Relaxed structures: W3Mo2

Biaxial strain was applied to W3Mo2 in the (001) plane. Positive strain is tensile. Indices refer to the conventional cell of the ordered crystal (Fmmm). On the cubic axes of the simpler crystal in which Mo and W aren't told apart, (001) is of the type {110}. The atoms and the rest of the lattice relaxed, so that the only stress is the imposed one.

W3Mo2 (Fmmm), -2% biaxial strain in the (001) plane, relaxed in PBEsol (VASP):
{"group": "Fmmm", "cell": {"a": 3.083, "b": 4.36, "c": 22.645}, "sites": [["Mo", "8i", 0, 0, 0.2003], ["W", "4a", 0, 0, 0], ["W", "8i", 0, 0, 0.3995]]}

W3Mo2 (Fmmm), -1% biaxial strain in the (001) plane, relaxed in PBEsol (VASP):
{"group": "Fmmm", "cell": {"a": 3.114, "b": 4.404, "c": 22.459}, "sites": [["Mo", "8i", 0, 0, 0.2003], ["W", "4a", 0, 0, 0], ["W", "8i", 0, 0, 0.3995]]}

W3Mo2 (Fmmm), +1% biaxial strain in the (001) plane, relaxed in PBEsol (VASP):
{"group": "Fmmm", "cell": {"a": 3.177, "b": 4.493, "c": 22.084}, "sites": [["Mo", "8i", 0, 0, 0.2004], ["W", "4a", 0, 0, 0], ["W", "8i", 0, 0, 0.3995]]}

W3Mo2 (Fmmm), +2% biaxial strain in the (001) plane, relaxed in PBEsol (VASP):
{"group": "Fmmm", "cell": {"a": 3.209, "b": 4.538, "c": 21.895}, "sites": [["Mo", "8i", 0, 0, 0.2004], ["W", "4a", 0, 0, 0], ["W", "8i", 0, 0, 0.3994]]}

W3Mo2 (Fmmm), +2% biaxial strain in the (001) plane, other dimensions held, relaxed in PBEsol (VASP):
{"group": "Fmmm", "cell": {"a": 3.209, "b": 4.538, "c": 22.271}, "sites": [["Mo", "8i", 0, 0, 0.2002], ["W", "4a", 0, 0, 0], ["W", "8i", 0, 0, 0.3996]]}
